Relaxed structures: WMoN2

One point defect at a time was put into WMoN2: N vacancy (next to 4 Mo and 2 W); N vacancy (next to 2 Mo and 4 W); Mo vacancy (site 1 of 2). The perfect cell has 32 atoms. Its lattice was held, and the atoms relaxed.

A neutral N vacancy (next to 4 Mo and 2 W) in WMoN2 (Pmm2), 32-atom cell, relaxed in PBEsol:
{"group": "Fmm2", "cell": {"a": 5.698, "b": 11.376, "c": 19.717}, "sites": [["Mo", "8b", 0.25, 0.25, 0.4994], ["Mo", "8d", 0.2494, 0, 0.9985], ["Mo", "16e", 0.2491, 0.1241, 0.3749], ["N", "4a", 0, 0, 0.0846], ["N", "4a", 0, 0, 0.5845], ["N", "4a", 0, 0, 0.8323], ["N", "8c", 0, 0.1232, 0.2091], ["N", "8c", 0, 0.1237, 0.958], ["N", "8c", 0, 0.1248, 0.4559], ["N", "8c", 0, 0.1262, 0.7097], ["N", "8c", 0, 0.2484, 0.3321], ["N", "8c", 0, 0.2494, 0.584], ["W", "8b", 0.25, 0.25, 0.2513], ["W", "8d", 0.2467, 0, 0.2515], ["W", "16e", 0.2497, 0.1257, 0.6253]]}

A neutral N vacancy (next to 2 Mo and 4 W) in WMoN2 (Pmm2), 32-atom cell, relaxed in PBEsol:
{"group": "Fmm2", "cell": {"a": 5.698, "b": 11.376, "c": 19.717}, "sites": [["Mo", "8b", 0.25, 0.25, 0.4997], ["Mo", "8d", 0.2485, 0, 0.0002], ["Mo", "16e", 0.2498, 0.1256, 0.8748], ["N", "4a", 0, 0, 0.3321], ["N", "4a", 0, 0, 0.5847], ["N", "4a", 0, 0, 0.8321], ["N", "8c", 0, 0.1224, 0.9589], ["N", "8c", 0, 0.1235, 0.7089], ["N", "8c", 0, 0.1255, 0.2073], ["N", "8c", 0, 0.1263, 0.4588], ["N", "8c", 0, 0.2493, 0.3317], ["N", "8c", 0, 0.2493, 0.0841], ["W", "8b", 0.25, 0.25, 0.2509], ["W", "8d", 0.2499, 0, 0.2503], ["W", "16e", 0.247, 0.1241, 0.1247]]}

A neutral Mo vacancy (site 1 of 2) in WMoN2 (Pmm2), 32-atom cell, relaxed in PBEsol:
{"group": "Fmm2", "cell": {"a": 5.698, "b": 11.376, "c": 19.717}, "sites": [["Mo", "4a", 0, 0, 0.749], ["Mo", "8c", 0, 0.1246, 0.1264], ["Mo", "8c", 0, 0.1267, 0.6256], ["Mo", "8c", 0, 0.2486, 0.2485], ["N", "8b", 0.25, 0.25, 0.0822], ["N", "8b", 0.25, 0.25, 0.3339], ["N", "8d", 0.2405, 0, 0.8346], ["N", "8d", 0.2465, 0, 0.0829], ["N", "16e", 0.237, 0.127, 0.7072], ["N", "16e", 0.2481, 0.125, 0.9588], ["W", "4a", 0, 0, 0.0006], ["W", "4a", 0, 0, 0.5016], ["W", "8c", 0, 0.1241, 0.8758], ["W", "8c", 0, 0.1242, 0.374], ["W", "8c", 0, 0.2496, 0.0007]]}
